Relaxed structures: BeHg5Te6

In BeHg5Te6, one Hg atom in 15 (site 1 of 3) was replaced by Ga, Ag or Au. All runs used one cell of 36 atoms, in which the atoms and the lattice relaxed.

BeHg5Te6 (Cm), relaxed in SOGGA (VASP):
{"group": "Cm", "cell": {"a": 7.735, "b": 13.423, "c": 7.755, "beta": 109.36}, "sites": [["Be", "2a", 0.001, 0.5, 0.5028], ["Hg", "2a", 0.4979, 0.5, 0.9971], ["Hg", "4b", 0.0004, 0.3442, 0.9961], ["Hg", "4b", 0.499, 0.3318, 0.503], ["Te", "2a", 0.3407, 0.5, 0.6131], ["Te", "2a", 0.3822, 0, 0.1661], ["Te", "4b", 0.3788, 0.3285, 0.1214], ["Te", "4b", 0.3859, 0.1489, 0.615]]}

BeHg5Te6 (Cm), relaxed in r2SCAN+D3(BJ)-ATM (our DFT code):
{"group": "Cm", "cell": {"a": 7.795, "b": 13.548, "c": 7.81, "beta": 109.31}, "sites": [["Be", "2a", 0.4995, 0, 0.4967], ["Hg", "2a", 0.0017, 0, 0.0025], ["Hg", "4b", 0.002, 0.1681, 0.4972], ["Hg", "4b", 0.4987, 0.1549, 0.0039], ["Te", "2a", 0.1171, 0.5, 0.833], ["Te", "2a", 0.1602, 0, 0.387], ["Te", "4b", 0.1144, 0.3514, 0.3851], ["Te", "4b", 0.1206, 0.1717, 0.8792]]}

BeHg5Te6 (Cm), relaxed in HSE06 (our DFT code):
{"group": "Cm", "cell": {"a": 7.825, "b": 13.58, "c": 7.838, "beta": 109.36}, "sites": [["Be", "2a", 0.0005, 0.5, 0.5028], ["Hg", "2a", 0.4991, 0.5, 0.9985], ["Hg", "4b", 0.0001, 0.3435, 0.9964], ["Hg", "4b", 0.4989, 0.3323, 0.5022], ["Te", "2a", 0.3403, 0.5, 0.6137], ["Te", "2a", 0.3834, 0, 0.1657], ["Te", "4b", 0.3781, 0.3291, 0.121], ["Te", "4b", 0.3862, 0.1489, 0.615]]}

Ga substituting for Hg (site 1 of 3) in BeHg5Te6 (Cm), 1 in 15, relaxed in r2SCAN (our DFT code):
36
Lattice="1.2889 -6.7884 7.4029 1.2889 6.7884 7.4029 -10.4661 0 7.4302" pbc="T T T"
Te 0.204 0 2.737
Te -5.181 0 6.194
Te -1.355 -2.305 6.472
Te -1.355 2.305 6.472
Hg 1.268 -2.116 7.429
Ga -10.46 0 7.431
Hg 1.268 2.116 7.429
Hg -6.575 -2.086 7.477
Hg -2.612 0 7.477
Hg -6.575 2.086 7.477
Te -2.774 -4.77 10.26
Te -6.667 -2.002 10.297
Te 1.183 -2.012 10.253
Te -2.345 0 10.321
Te -6.667 2.002 10.297
Te 1.183 2.012 10.253
Te -2.774 4.77 10.26
Hg -0.037 -4.485 11.037
Hg -0.037 4.485 11.037
Hg -7.821 -4.507 11.086
Hg -3.909 -2.266 11.11
Be -7.877 0 11.07
Be 0.043 0 11.113
Hg -3.909 2.266 11.11
Hg -7.821 4.507 11.086
Te -7.84 0 13.574
Te 0.102 0 13.652
Te -4.008 -2.341 13.937
Te -4.008 2.341 13.937
Te -7.975 -4.584 13.968
Te -7.975 4.584 13.968
Hg -1.351 -2.162 14.844
Hg -5.244 0 14.846
Hg -1.351 2.162 14.844
Te -5.005 0 17.698
Be -2.65 0 18.508

Ga substituting for Hg (site 1 of 3) in BeHg5Te6 (Cm), 1 in 15, relaxed in PBEsol (our DFT code):
36
Lattice="1.2819 -6.7188 7.3396 1.2819 6.7188 7.3396 -10.3569 0 7.3575" pbc="T T T"
Te 0.211 0 2.728
Te -5.123 0 6.136
Te -1.335 -2.283 6.413
Te -1.335 2.283 6.413
Hg -6.495 -2.074 7.41
Hg 1.266 -2.107 7.362
Ga -10.353 0 7.359
Hg -2.583 0 7.408
Hg -6.495 2.074 7.41
Hg 1.266 2.107 7.362
Te -2.736 -4.721 10.169
Te -6.596 -1.99 10.206
Te 1.176 -1.992 10.161
Te -2.324 0 10.224
Te -6.596 1.99 10.206
Te 1.176 1.992 10.161
Te -2.736 4.721 10.169
Hg -0.023 -4.444 10.945
Hg -0.023 4.444 10.945
Hg -3.869 -2.248 11.01
Be -7.791 0 10.976
Be 0.037 0 11.014
Hg -3.869 2.248 11.01
Te -7.75 0 13.453
Te 0.099 0 13.518
Te -7.869 -4.523 13.834
Te -3.951 -2.313 13.81
Te -3.951 2.313 13.81
Te -7.869 4.523 13.834
Hg -1.321 -2.138 14.715
Hg -5.192 0 14.713
Hg -1.321 2.138 14.715
Te -4.944 0 17.535
Hg -6.466 -2.249 18.33
Be -2.611 0 18.347
Hg -6.466 2.249 18.33

Ga substituting for Hg (site 1 of 3) in BeHg5Te6 (Cm), 1 in 15, relaxed in SOGGA (VASP):
36
Lattice="1.278 -6.6927 7.3142 1.278 6.6927 7.3142 -10.3145 0 7.3302" pbc="T T T"
Ga 0.001 0 0.002
Te 0.21 0 2.717
Te -5.099 0 6.116
Te -1.329 -2.273 6.387
Te -1.329 2.273 6.387
Hg 1.261 -2.097 7.337
Hg 1.261 2.097 7.337
Hg -6.469 -2.065 7.384
Hg -2.572 0 7.387
Hg -6.469 2.065 7.384
Te -2.721 -4.701 10.132
Te 1.175 -1.987 10.126
Te 1.175 1.987 10.126
Te -2.721 4.701 10.132
Te -6.566 -1.985 10.17
Te -2.316 0 10.191
Te -6.566 1.985 10.17
Hg -0.02 -4.427 10.903
Be -7.759 0 10.938
Hg -0.02 4.427 10.903
Hg -7.716 -4.452 10.953
Hg -3.852 -2.241 10.97
Be 0.037 0 10.977
Hg -3.852 2.241 10.97
Hg -7.716 4.452 10.953
Te -7.715 0 13.405
Te 0.102 0 13.471
Te -7.837 -4.504 13.785
Te -3.935 -2.305 13.761
Te -3.935 2.305 13.761
Te -7.837 4.504 13.785
Hg -1.313 -2.13 14.662
Hg -5.17 0 14.664
Hg -1.313 2.13 14.662
Te -4.923 0 17.475
Be -2.598 0 18.283

Ga substituting for Hg (site 1 of 3) in BeHg5Te6 (Cm), 1 in 15, relaxed in r2SCAN+D3(BJ)-ATM (our DFT code):
36
Lattice="1.2803 -6.7544 7.3668 1.2803 6.7544 7.3668 -10.4151 0 7.3973" pbc="T T T"
Te 0.203 0 2.722
Te -5.154 0 6.163
Te -1.353 -2.292 6.438
Te -1.353 2.292 6.438
Hg -6.541 -2.076 7.443
Hg 1.26 -2.107 7.394
Ga -10.411 0 7.399
Hg -6.541 2.076 7.443
Hg 1.26 2.107 7.394
Hg -2.605 0 7.452
Te -2.763 -4.748 10.21
Te 1.177 -2 10.205
Te 1.177 2 10.205
Te -2.763 4.748 10.21
Te -6.634 -1.989 10.25
Te -2.334 0 10.279
Te -6.634 1.989 10.25
Hg -7.782 -4.48 11.033
Hg -0.037 -4.462 10.979
Be -7.842 0 11.019
Hg -7.782 4.48 11.033
Hg -0.037 4.462 10.979
Hg -3.889 -2.259 11.054
Be 0.041 0 11.063
Hg -3.889 2.259 11.054
Te -7.808 0 13.507
Te 0.098 0 13.585
Te -7.939 -4.56 13.903
Te -3.996 -2.327 13.87
Te -3.996 2.327 13.87
Te -7.939 4.56 13.903
Hg -1.349 -2.152 14.77
Hg -5.235 0 14.783
Hg -1.349 2.152 14.77
Te -4.985 0 17.618
Be -2.642 0 18.419

Ga substituting for Hg (site 1 of 3) in BeHg5Te6 (Cm), 1 in 15, relaxed in HSE06 (our DFT code):
36
Lattice="1.2924 -6.7822 7.3904 1.2924 6.7822 7.3904 -10.4622 0 7.4119" pbc="T T T"
Te 0.206 0 2.734
Te -5.187 0 6.186
Te -1.35 -2.299 6.467
Te -1.35 2.299 6.467
Hg 1.273 -2.127 7.409
Ga -10.451 0 7.411
Hg 1.273 2.127 7.409
Hg -6.552 -2.111 7.454
Hg -2.621 0 7.461
Hg -6.552 2.111 7.454
Te -2.767 -4.763 10.246
Te 1.184 -2.017 10.234
Te 1.184 2.017 10.234
Te -2.767 4.763 10.246
Te -6.667 -2.015 10.273
Te -2.345 0 10.306
Te -6.667 2.015 10.273
Hg -0.036 -4.486 11.029
Be -7.864 0 11.043
Hg -0.036 4.486 11.029
Hg -3.916 -2.264 11.085
Be 0.044 0 11.088
Hg -3.916 2.264 11.085
Te -7.84 0 13.546
Te 0.113 0 13.632
Te -7.952 -4.578 13.939
Te -3.986 -2.324 13.906
Te -3.986 2.324 13.906
Te -7.952 4.578 13.939
Hg -1.336 -2.166 14.822
Hg -5.255 0 14.807
Hg -1.336 2.166 14.822
Te -5 0 17.657
Hg -6.54 -2.265 18.456
Be -2.642 0 18.475
Hg -6.54 2.265 18.456

Ag substituting for Hg (site 1 of 3) in BeHg5Te6 (Cm), 1 in 15, relaxed in r2SCAN (our DFT code):
36
Lattice="1.3014 -6.7798 7.3916 1.3014 6.7798 7.3916 -10.4186 0 7.3928" pbc="T T T"
Ag -0.088 0 0.075
Te 0.279 0 2.821
Hg -1.226 -2.242 3.681
Hg -1.226 2.242 3.681
Te -5.182 0 6.163
Te -1.335 -2.32 6.507
Te -1.335 2.32 6.507
Hg -6.581 -2.131 7.387
Hg -2.617 0 7.413
Hg -6.581 2.131 7.387
Te -2.691 -4.771 10.229
Te -6.622 -2.019 10.226
Te 1.187 -2.019 10.227
Te -2.385 0 10.248
Te -6.622 2.019 10.226
Te 1.187 2.019 10.227
Te -2.691 4.771 10.229
Hg -7.8 -4.478 11.117
Hg -3.89 -2.305 11.057
Be -7.812 0 11.078
Be -0.019 0 11.059
Hg -3.89 2.305 11.057
Hg -7.8 4.478 11.117
Te 0.085 0 13.532
Te -7.762 0 13.568
Te -7.918 -4.548 13.919
Te -3.943 -2.322 13.889
Te -3.943 2.322 13.889
Te -7.918 4.548 13.919
Hg -9.086 -2.159 14.793
Hg -1.292 -2.081 14.79
Hg -5.206 0 14.828
Hg -1.292 2.081 14.79
Hg -9.086 2.159 14.793
Te -4.979 0 17.661
Be -2.603 0 18.449

Ag substituting for Hg (site 1 of 3) in BeHg5Te6 (Cm), 1 in 15, relaxed in PBEsol (our DFT code):
36
Lattice="1.2826 -6.7098 7.317 1.2826 6.7098 7.317 -10.3258 0 7.3284" pbc="T T T"
Ag -0.076 0 0.071
Te 0.267 0 2.777
Hg -1.227 -2.22 3.64
Hg -1.227 2.22 3.64
Te -5.138 0 6.108
Te -1.325 -2.296 6.441
Te -1.325 2.296 6.441
Hg -6.521 -2.114 7.323
Hg -2.6 0 7.341
Hg -6.521 2.114 7.323
Te -2.677 -4.72 10.131
Te -6.571 -1.999 10.132
Te 1.167 -1.999 10.127
Te -2.369 0 10.149
Te -6.571 1.999 10.132
Te 1.167 1.999 10.127
Te -2.677 4.72 10.131
Hg -7.737 -4.435 11.012
Hg -3.865 -2.277 10.95
Be -7.753 0 10.972
Be -0.025 0 10.955
Hg -3.865 2.277 10.95
Hg -7.737 4.435 11.012
Te -7.7 0 13.438
Te 0.09 0 13.407
Te -7.858 -4.508 13.79
Te -3.914 -2.299 13.754
Te -3.914 2.299 13.754
Te -7.858 4.508 13.79
Hg -1.288 -2.065 14.644
Hg -1.288 2.065 14.644
Hg -9.011 -2.138 14.656
Hg -5.168 0 14.681
Hg -9.011 2.138 14.656
Te -4.95 0 17.489
Be -2.596 0 18.27

Ag substituting for Hg (site 1 of 3) in BeHg5Te6 (Cm), 1 in 15, relaxed in SOGGA (VASP):
36
Lattice="1.2769 -6.6834 7.2906 1.2769 6.6834 7.2906 -10.2866 0 7.3031" pbc="T T T"
Ag -0.079 0 0.076
Te 0.264 0 2.766
Hg -1.221 -2.213 3.626
Hg -1.221 2.213 3.626
Te -5.118 0 6.088
Te -1.321 -2.288 6.417
Te -1.321 2.288 6.417
Hg -6.5 -2.103 7.297
Hg -2.589 0 7.316
Hg -6.5 2.103 7.297
Te -2.666 -4.7 10.094
Te -6.545 -1.992 10.096
Te 1.163 -1.993 10.09
Te -2.363 0 10.114
Te -6.545 1.992 10.096
Te 1.163 1.993 10.09
Te -2.666 4.7 10.094
Hg -3.851 -2.269 10.91
Be -7.724 0 10.934
Be -0.027 0 10.915
Hg -3.851 2.269 10.91
Hg -7.707 -4.416 10.972
Hg -7.707 4.416 10.972
Te -7.669 0 13.391
Te 0.093 0 13.36
Te -7.834 -4.495 13.742
Te -3.902 -2.292 13.704
Te -3.902 2.292 13.704
Te -7.834 4.495 13.742
Hg -8.977 -2.129 14.604
Hg -1.285 -2.055 14.592
Hg -5.148 0 14.63
Hg -8.977 2.129 14.604
Hg -1.285 2.055 14.592
Te -4.935 0 17.428
Be -2.589 0 18.206

Ag substituting for Hg (site 1 of 3) in BeHg5Te6 (Cm), 1 in 15, relaxed in r2SCAN+D3(BJ)-ATM (our DFT code):
36
Lattice="1.294 -6.7466 7.3559 1.294 6.7466 7.3559 -10.3659 0 7.3582" pbc="T T T"
Ag -0.099 0 0.085
Te 0.28 0 2.81
Hg -1.218 -2.234 3.661
Hg -1.218 2.234 3.661
Te -5.159 0 6.131
Te -1.329 -2.308 6.477
Te -1.329 2.308 6.477
Hg -6.552 -2.12 7.353
Hg -2.614 0 7.379
Hg -6.552 2.12 7.353
Te -2.676 -4.749 10.181
Te -6.587 -2.008 10.178
Te 1.181 -2.007 10.177
Te -2.373 0 10.199
Te -6.587 2.008 10.178
Te 1.181 2.007 10.177
Te -2.676 4.749 10.181
Hg -3.867 -2.296 11.002
Be -7.77 0 11.024
Be -0.02 0 11.003
Hg -3.867 2.296 11.002
Hg -7.759 -4.454 11.062
Hg -7.759 4.454 11.062
Te -7.72 0 13.499
Te 0.082 0 13.462
Te -3.925 -2.313 13.822
Te -3.925 2.313 13.822
Te -7.886 -4.528 13.853
Te -7.886 4.528 13.853
Hg -9.038 -2.144 14.723
Hg -1.285 -2.071 14.72
Hg -9.038 2.144 14.723
Hg -1.285 2.071 14.72
Hg -5.179 0 14.761
Te -4.955 0 17.579
Be -2.59 0 18.36

Ag substituting for Hg (site 1 of 3) in BeHg5Te6 (Cm), 1 in 15, relaxed in HSE06 (our DFT code):
36
Lattice="1.3111 -6.7791 7.3992 1.3111 6.7791 7.3992 -10.3483 0 7.3744" pbc="T T T"
Ag -0.079 0 0.072
Te 0.284 0 2.833
Hg -1.222 -2.241 3.678
Hg -1.222 2.241 3.678
Te -5.144 0 6.156
Te -1.311 -2.315 6.5
Te -1.311 2.315 6.5
Hg -6.518 -2.137 7.388
Hg -2.582 0 7.408
Hg -6.518 2.137 7.388
Te -2.663 -4.767 10.227
Te -6.573 -2.019 10.218
Te 1.199 -2.021 10.234
Te -2.348 0 10.243
Te -6.573 2.019 10.218
Te 1.199 2.021 10.234
Te -2.663 4.767 10.227
Hg -7.742 -4.486 11.108
Hg -3.852 -2.297 11.056
Be -7.747 0 11.082
Be 0.011 0 11.073
Hg -3.852 2.297 11.056
Hg -7.742 4.486 11.108
Te 0.102 0 13.541
Te -7.693 0 13.566
Te -7.835 -4.536 13.901
Te -3.888 -2.318 13.882
Te -3.888 2.318 13.882
Te -7.835 4.536 13.901
Hg -9.003 -2.165 14.788
Hg -1.246 -2.096 14.8
Hg -5.142 0 14.823
Hg -1.246 2.096 14.8
Hg -9.003 2.165 14.788
Te -4.913 0 17.653
Be -2.547 0 18.459

Au substituting for Hg (site 1 of 3) in BeHg5Te6 (Cm), 1 in 15, relaxed in r2SCAN (our DFT code):
36
Lattice="1.3167 -6.7896 7.3904 1.3167 6.7896 7.3904 -10.3738 0 7.3621" pbc="T T T"
Te 0.289 0 2.757
Hg -1.218 -2.238 3.656
Hg -1.218 2.238 3.656
Te -5.165 0 6.149
Te -1.321 -2.314 6.485
Te -1.321 2.314 6.485
Hg -6.556 -2.131 7.378
Hg -2.605 0 7.41
Hg -6.556 2.131 7.378
Te -2.66 -4.779 10.213
Te -6.573 -2.025 10.211
Te 1.217 -2.023 10.23
Te -2.334 0 10.248
Te -6.573 2.025 10.211
Te 1.217 2.023 10.23
Te -2.66 4.779 10.213
Hg -3.841 -2.305 11.045
Be -7.758 0 11.03
Hg -3.841 2.305 11.045
Hg -7.751 -4.491 11.105
Be 0.034 0 11.06
Hg -7.751 4.491 11.105
Te -7.713 0 13.521
Te 0.157 0 13.546
Te -7.888 -4.551 13.914
Te -3.9 -2.328 13.875
Te -3.9 2.328 13.875
Te -7.888 4.551 13.914
Hg -9.047 -2.135 14.77
Hg -1.246 -2.093 14.776
Hg -5.153 0 14.799
Au 2.562 0 14.828
Hg -9.047 2.135 14.77
Hg -1.246 2.093 14.776
Te -4.924 0 17.639
Be -2.553 0 18.432

Au substituting for Hg (site 1 of 3) in BeHg5Te6 (Cm), 1 in 15, relaxed in PBEsol (our DFT code):
36
Lattice="1.2977 -6.7232 7.3229 1.2977 6.7232 7.3229 -10.2873 0 7.3061" pbc="T T T"
Au -0.06 0 0.042
Te 0.275 0 2.728
Hg -1.221 -2.22 3.623
Hg -1.221 2.22 3.623
Te -5.122 0 6.099
Te -1.311 -2.293 6.426
Te -1.311 2.293 6.426
Hg -6.491 -2.117 7.322
Hg -2.586 0 7.346
Hg -6.491 2.117 7.322
Te -2.65 -4.73 10.125
Te -6.529 -2.006 10.127
Te 1.194 -2.004 10.14
Te -6.529 2.006 10.127
Te 1.194 2.004 10.14
Te -2.65 4.73 10.125
Te -2.324 0 10.157
Hg -3.824 -2.278 10.948
Be -7.707 0 10.939
Hg -3.824 2.278 10.948
Hg -7.696 -4.448 11.007
Be 0.019 0 10.965
Hg -7.696 4.448 11.007
Te -7.655 0 13.408
Te 0.148 0 13.429
Te -7.823 -4.508 13.795
Te -3.874 -2.303 13.751
Te -3.874 2.303 13.751
Te -7.823 4.508 13.795
Hg -8.975 -2.119 14.649
Hg -1.245 -2.08 14.648
Hg -8.975 2.119 14.649
Hg -1.245 2.08 14.648
Hg -5.123 0 14.673
Te -4.901 0 17.486
Be -2.55 0 18.271

Au substituting for Hg (site 1 of 3) in BeHg5Te6 (Cm), 1 in 15, relaxed in SOGGA (VASP):
36
Lattice="1.2882 -6.6938 7.2923 1.2882 6.6938 7.2923 -10.2564 0 7.2836" pbc="T T T"
Au -0.057 0 0.045
Te 0.268 0 2.715
Hg -1.218 -2.21 3.609
Hg -1.218 2.21 3.609
Te -5.105 0 6.079
Te -1.312 -2.285 6.402
Te -1.312 2.285 6.402
Hg -6.476 -2.106 7.293
Hg -2.578 0 7.319
Hg -6.476 2.106 7.293
Te -2.646 -4.709 10.086
Te -6.512 -1.997 10.088
Te 1.184 -1.997 10.099
Te -2.326 0 10.119
Te -6.512 1.997 10.088
Te 1.184 1.997 10.099
Te -2.646 4.709 10.086
Hg -3.818 -2.27 10.905
Be -7.69 0 10.9
Be 0.011 0 10.923
Hg -3.818 2.27 10.905
Hg -7.675 -4.426 10.967
Hg -7.675 4.426 10.967
Te -7.637 0 13.359
Te 0.143 0 13.378
Te -7.808 -4.491 13.743
Te -3.871 -2.294 13.697
Te -3.871 2.294 13.697
Te -7.808 4.491 13.743
Hg -8.952 -2.11 14.597
Hg -1.253 -2.066 14.589
Hg -5.116 0 14.618
Hg -8.952 2.11 14.597
Hg -1.253 2.066 14.589
Te -4.899 0 17.42
Be -2.555 0 18.199

Au substituting for Hg (site 1 of 3) in BeHg5Te6 (Cm), 1 in 15, relaxed in r2SCAN+D3(BJ)-ATM (our DFT code):
36
Lattice="1.3071 -6.7522 7.3557 1.3071 6.7522 7.3557 -10.3298 0 7.3332" pbc="T T T"
Au -0.08 0 0.056
Te 0.286 0 2.75
Hg -1.212 -2.23 3.639
Hg -1.212 2.23 3.639
Te -5.144 0 6.119
Te -1.32 -2.301 6.457
Te -1.32 2.301 6.457
Hg -6.531 -2.119 7.345
Hg -6.531 2.119 7.345
Hg -2.603 0 7.383
Te -2.65 -4.755 10.168
Te -6.545 -2.012 10.164
Te 1.209 -2.01 10.183
Te -2.327 0 10.205
Te -6.545 2.012 10.164
Te 1.209 2.01 10.183
Te -2.65 4.755 10.168
Hg -3.827 -2.295 10.993
Be -7.728 0 10.982
Be 0.027 0 11.008
Hg -3.827 2.295 10.993
Hg -7.717 -4.461 11.054
Hg -7.717 4.461 11.054
Te -7.683 0 13.458
Te 0.146 0 13.479
Te -3.89 -2.315 13.812
Te -3.89 2.315 13.812
Te -7.86 -4.527 13.851
Te -7.86 4.527 13.851
Hg -9.012 -2.122 14.708
Hg -1.249 -2.081 14.71
Hg -5.142 0 14.739
Hg -9.012 2.122 14.708
Hg -1.249 2.081 14.71
Te -4.91 0 17.563
Be -2.549 0 18.348

Au substituting for Hg (site 1 of 3) in BeHg5Te6 (Cm), 1 in 15, relaxed in HSE06 (our DFT code):
36
Lattice="1.3133 -6.7808 7.3861 1.3133 6.7808 7.3861 -10.3389 0 7.3564" pbc="T T T"
Te 0.279 0 2.762
Hg -1.224 -2.236 3.652
Hg -1.224 2.236 3.652
Te -5.145 0 6.148
Te -1.31 -2.309 6.476
Te -1.31 2.309 6.476
Hg -6.512 -2.138 7.379
Hg -2.582 0 7.404
Hg -6.512 2.138 7.379
Te -2.66 -4.769 10.206
Te -6.562 -2.023 10.204
Te 1.207 -2.022 10.223
Te -2.327 0 10.239
Te -6.562 2.023 10.204
Te 1.207 2.022 10.223
Te -2.66 4.769 10.206
Hg -3.839 -2.296 11.037
Be -7.743 0 11.034
Hg -3.839 2.296 11.037
Hg -7.733 -4.491 11.096
Be 0.036 0 11.065
Hg -7.733 4.491 11.096
Te -7.694 0 13.521
Te 0.153 0 13.543
Te -7.841 -4.541 13.895
Te -3.88 -2.316 13.859
Te -3.88 2.316 13.859
Te -7.841 4.541 13.895
Hg -9.007 -2.15 14.762
Hg -1.233 -2.103 14.769
Hg -5.143 0 14.787
Au 2.571 0 14.809
Hg -9.007 2.15 14.762
Hg -1.233 2.103 14.769
Te -4.908 0 17.621
Be -2.544 0 18.425
